Relaxed structures: InBiSe2

In InBiSe2, every In atom was replaced by Cu or Tl. Each began in the structure of InBiSe2, and the atoms and the lattice relaxed within its symmetry.

InBiSe2 (R3m), relaxed in AM05+U (VASP):
{"group": "R3m", "cell": {"a": 4.164, "c": 22.971}, "sites": [["Bi", "3a", 0, 0, 0.0001], ["In", "3a", 0, 0, 0.1734], ["Se", "3a", 0, 0, 0.4048], ["Se", "3a", 0, 0, 0.5886]]}

InBiSe2 (R3m), relaxed in mBEEF (VASP):
{"group": "R3m", "cell": {"a": 4.202, "c": 24.664}, "sites": [["Bi", "3a", 0, 0, 0.9991], ["In", "3a", 0, 0, 0.1837], ["Se", "3a", 0, 0, 0.3947], ["Se", "3a", 0, 0, 0.5894]]}

InBiSe2 (R3m), relaxed in r2SCAN+SOC (our DFT code):
{"group": "R3m", "cell": {"a": 4.194, "c": 23.564}, "sites": [["Bi", "3a", 0, 0, 0.0006], ["In", "3a", 0, 0, 0.1784], ["Se", "3a", 0, 0, 0.4018], ["Se", "3a", 0, 0, 0.5862]]}

InBiSe2 (R3m), relaxed in PBE0 (our DFT code):
{"group": "R3m", "cell": {"a": 4.181, "c": 24.048}, "sites": [["Bi", "3a", 0, 0, 0.9999], ["In", "3a", 0, 0, 0.1792], ["Se", "3a", 0, 0, 0.3983], ["Se", "3a", 0, 0, 0.5895]]}

InBiSe2 (R3m), relaxed in optB88-vdW (CP2K):
{"group": "R3m", "cell": {"a": 4.249, "c": 23.548}, "sites": [["Bi", "3a", 0, 0, 0], ["In", "3a", 0, 0, 0.1734], ["Se", "3a", 0, 0, 0.4041], ["Se", "3a", 0, 0, 0.5894]]}

CuBiSe2 (R3m), relaxed in r2SCAN (our DFT code):
{"group": "R3m", "cell": {"a": 4.095, "c": 23.064}, "sites": [["Bi", "3a", 0, 0, 0.9892], ["Cu", "3a", 0, 0, 0.226], ["Se", "3a", 0, 0, 0.3917], ["Se", "3a", 0, 0, 0.5601]]}

CuBiSe2 (R3m), relaxed in PBEsol (our DFT code):
{"group": "R3m", "cell": {"a": 4.059, "c": 22.369}, "sites": [["Bi", "3a", 0, 0, 0.0115], ["Cu", "3a", 0, 0, 0.7712], ["Se", "3a", 0, 0, 0.4444], ["Se", "3a", 0, 0, 0.606]]}

CuBiSe2 (R3m), relaxed in mBEEF (VASP):
{"group": "R3m", "cell": {"a": 4.1, "c": 24.116}, "sites": [["Bi", "3a", 0, 0, 0.0137], ["Cu", "3a", 0, 0, 0.7662], ["Se", "3a", 0, 0, 0.4384], ["Se", "3a", 0, 0, 0.6148]]}

CuBiSe2 (R3m), relaxed in r2SCAN+SOC (our DFT code):
{"group": "R3m", "cell": {"a": 4.094, "c": 23.044}, "sites": [["Bi", "3a", 0, 0, 0.9903], ["Cu", "3a", 0, 0, 0.2243], ["Se", "3a", 0, 0, 0.3929], ["Se", "3a", 0, 0, 0.5594]]}

CuBiSe2 (R3m), relaxed in PBE0 (our DFT code):
{"group": "R3m", "cell": {"a": 4.113, "c": 24.329}, "sites": [["Bi", "3a", 0, 0, 0.0121], ["Cu", "3a", 0, 0, 0.7733], ["Se", "3a", 0, 0, 0.4329], ["Se", "3a", 0, 0, 0.6148]]}

CuBiSe2 (R3m), relaxed in HSE06 (VASP):
{"group": "R3m", "cell": {"a": 4.111, "c": 23.515}, "sites": [["Bi", "3a", 0, 0, 0.9889], ["Cu", "3a", 0, 0, 0.2239], ["Se", "3a", 0, 0, 0.3885], ["Se", "3a", 0, 0, 0.5656]]}

CuBiSe2 (R3m), relaxed in optB88-vdW (CP2K):
{"group": "R3m", "cell": {"a": 4.151, "c": 22.365}, "sites": [["Bi", "3a", 0, 0, 0.9917], ["Cu", "3a", 0, 0, 0.2197], ["Se", "3a", 0, 0, 0.3974], ["Se", "3a", 0, 0, 0.558]]}

TlBiSe2 (R3m), relaxed in r2SCAN (our DFT code):
{"group": "R3m", "cell": {"a": 4.229, "c": 23.629}, "sites": [["Bi", "3a", 0, 0, 0.9998], ["Se", "3a", 0, 0, 0.4019], ["Se", "3a", 0, 0, 0.5931], ["Tl", "3a", 0, 0, 0.1721]]}

TlBiSe2 (R3m), relaxed in PBEsol (our DFT code):
{"group": "R3m", "cell": {"a": 4.181, "c": 23.077}, "sites": [["Bi", "3a", 0, 0, 0.9998], ["Se", "3a", 0, 0, 0.4046], ["Se", "3a", 0, 0, 0.5919], ["Tl", "3a", 0, 0, 0.1706]]}

TlBiSe2 (R3m), relaxed in AM05+U (VASP):
{"group": "R3m", "cell": {"a": 4.203, "c": 23.25}, "sites": [["Bi", "3a", 0, 0, 0.0002], ["Se", "3a", 0, 0, 0.4076], ["Se", "3a", 0, 0, 0.5969], ["Tl", "3a", 0, 0, 0.8283]]}

TlBiSe2 (R3m), relaxed in optB88-vdW (CP2K):
{"group": "R3m", "cell": {"a": 4.272, "c": 23.725}, "sites": [["Bi", "3a", 0, 0, 0.0003], ["Se", "3a", 0, 0, 0.4073], ["Se", "3a", 0, 0, 0.5962], ["Tl", "3a", 0, 0, 0.8293]]}
